Hexagonal ZrPtGe from first principles

ZrPtGe was modelled from ZrPtGe (F-43m) by relaxing it anew from a structure of space group P-6m2.

The geometry is from r2SCAN (VASP, 500 eV cutoff) under symmetry constraints. Single-point runs followed with the hybrid HSE06 (VASP) and LDA+SOC (VASP). Values from PBEsol (Quantum ESPRESSO) follow a separate relaxation.

Computing times, on virtual CPUs of a shared Intel Xeon server
Method | k-points | One run
r2SCAN (VASP) | 10×10×12 | not given
r2SCAN (GPAW) | 10×10×12 | 1.9 min on 2 CPUs
PBEsol (Quantum ESPRESSO) | 10×10×12 | not given
LDA+SOC (VASP) | 10×10×12 | not given
SCAN (GPAW) | 10×10×12 | 2.9 min on 2 CPUs
TM (VASP) | 10×10×12 | not given
HSE06 (VASP) | 10×10×12 | not given
HSEsol (VASP) | 10×10×12 | not given
RPA@r2SCAN (VASP) | n/a | not given
One run is the wall time to compute the 3-atom cell from scratch, at fixed geometry with those k-points, plus any analysis of its bands, orbitals and charges, which differs between methods. HSE06 (VASP) takes its exact exchange from every second k-point along each axis. HSEsol (VASP) takes its exact exchange from every second k-point along each axis. The RPA's time for a cell covers about twenty starts of its program, on the primitive cell and several k-meshes, which count as one run.

A machine-learned potential finds that this structure, once disturbed, distorts and gains at least 33 meV per atom. The Fermi velocity is from interpolated bands, which at times puts it 10 to 20% too low. HSE06 tends to make a metal's bands too wide and its moments too large, so a GGA is often nearer to measurement. The density of states is a broadened average over interpolated bands, and can be 20% or more from the value at the Fermi level itself.

{"space_group": "P-6m2 (No. 187)", "abc_angstrom": [4.36, 4.36, 3.144], "angles": [90, 90, 120], "sites": [["Ge", "1f", 0.6667, 0.3333, 0.5], ["Zr", "1a", 0, 0, 0], ["Pt", "1d", 0.3333, 0.6667, 0.5]]}

Property | Method and value
Formation energy (eV/atom) | r2SCAN gives −1.001, PBEsol gives −0.995
Volume per atom (Å³) | r2SCAN gives 17.25, PBEsol gives 16.81
Density of states at E_F (states/eV per atom) | r2SCAN gives 0.36, HSE06 gives 0.29, PBEsol gives 0.39, LDA+SOC gives 0.42
Mean Fermi velocity (10⁵ m/s) | r2SCAN gives 5.6, HSE06 gives 7.0, PBEsol gives 5.3, LDA+SOC gives 5.0

It has no band gap in r2SCAN, and the states at the Fermi level are mainly Zr d and Pt d. It has none in HSE06 or HSEsol either.

A sample of this composition has been made, with a cell that fits Pnma (Ackerbauer, 2009).

At 0 K, the machine-learned potential PET-OMat-S finds it unstable, with imaginary vibration in a supercell of 48 atoms (down to 55i cm⁻¹). In r2SCAN another structure, of space group F-43m, lies 135 meV/atom lower. The RPA's numerical error is about 5 meV per atom in a crystal with a clear gap and 15 in one without, or at times three times that, so it doesn't resolve smaller differences. In RPA@r2SCAN (VASP), at the r2SCAN geometry, this crystal's formation energy from the elements is −0.978 eV/atom, and another structure, of space group F-43m, lies 50 meV/atom lower.